Monoclinic PdPtAg2O4 from first principles

This crystal was derived from PdAgO2 (P2/m) by replacing 50% of the Pd by Pt in an ordered pattern.

Method
r2SCAN: meta-GGA DFT (VASP), gave the structure
HSE06: hybrid DFT (VASP), at the r2SCAN geometry
PBEsol: plane-wave DFT (VASP), relaxed for itself

Computing times, on virtual CPUs of a shared Intel Xeon server
Method | k-points | One run
r2SCAN (VASP) | 5×9×5 | not given
PBEsol (VASP) | 5×9×5 | not given
TPSS (VASP) | 5×9×5 | not given
r2SCAN-L (VASP) | 5×9×5 | not given
B3LYP (Quantum ESPRESSO) | 3×5×3 | 29 min on 16 CPUs
HSE06 (VASP) | 3×5×3 | not given
PBEsol+DMFT (w2dynamics) | 12×6×6 | not given
One run is the wall time to compute the 8-atom cell from scratch, at fixed geometry with those k-points, plus any analysis of its bands, orbitals and charges, which differs between methods. DMFT's k-points and times are for primitive cells, which can have fewer atoms, and one run covers its bands and all the iterations of its loop.

Spin-orbit coupling is left out of the properties listed below, though the crystal holds Pt.

Structure
The crystal is monoclinic (P2/m). Its primitive cell in JSON:
{"lattice_angstrom": [[6.1935, 0.0, -0.0233], [0.0, 3.0631, 0.0], [-2.9508, 0.0, 5.6632]], "species": ["O", "O", "O", "O", "Pt", "Pd", "Ag", "Ag"], "fractional": [[0.261, 0.0, 0.363], [0.739, 0.0, 0.637], [0.4085, 0.5, 0.7693], [0.5915, 0.5, 0.2307], [0.5, 0.0, 0.0], [0.5, 0.5, 0.5], [0.0, 0.0, 0.0], [0.0, 0.0, 0.5]]}

Properties
Band gap (eV): r2SCAN gives 0.22, HSE06 gives 0.98, PBEsol gives 0.00
Formation energy (eV/atom): r2SCAN gives −0.462, PBEsol gives −0.377
Volume per atom (Å³): r2SCAN gives 13.40, PBEsol gives 13.14
Bulk modulus (GPa): r2SCAN gives 139, PBEsol gives 140

In Quantum ESPRESSO, PBEsol gives a formation energy of −0.334 eV/atom (while in VASP it gives −0.377 eV/atom). The hybrid B3LYP in the program Quantum ESPRESSO disagrees on the band gap, giving 1.37 eV. The machine-learned potential MACE-MPA-0 disagrees on the bulk modulus, giving 84 GPa. Dynamical mean-field theory (PBEsol+DMFT in w2dynamics; U = 5.2 eV and J = 0.7 eV on Pd d; a static U of 8 eV on O p) describes the paramagnet at 600 K. Such results depend on U and J, and some true Mott insulators stay metals. The paramagnet is a semimetal, or has a gap too narrow to survive at this temperature. It has no large unscreened d moment.

Stability
At 0 K, PBEsol finds no imaginary vibration at the zone centre. Its r2SCAN energy of mixing from PdAgO2 and PtAgO2 in the P2/m structure is +17 meV/atom.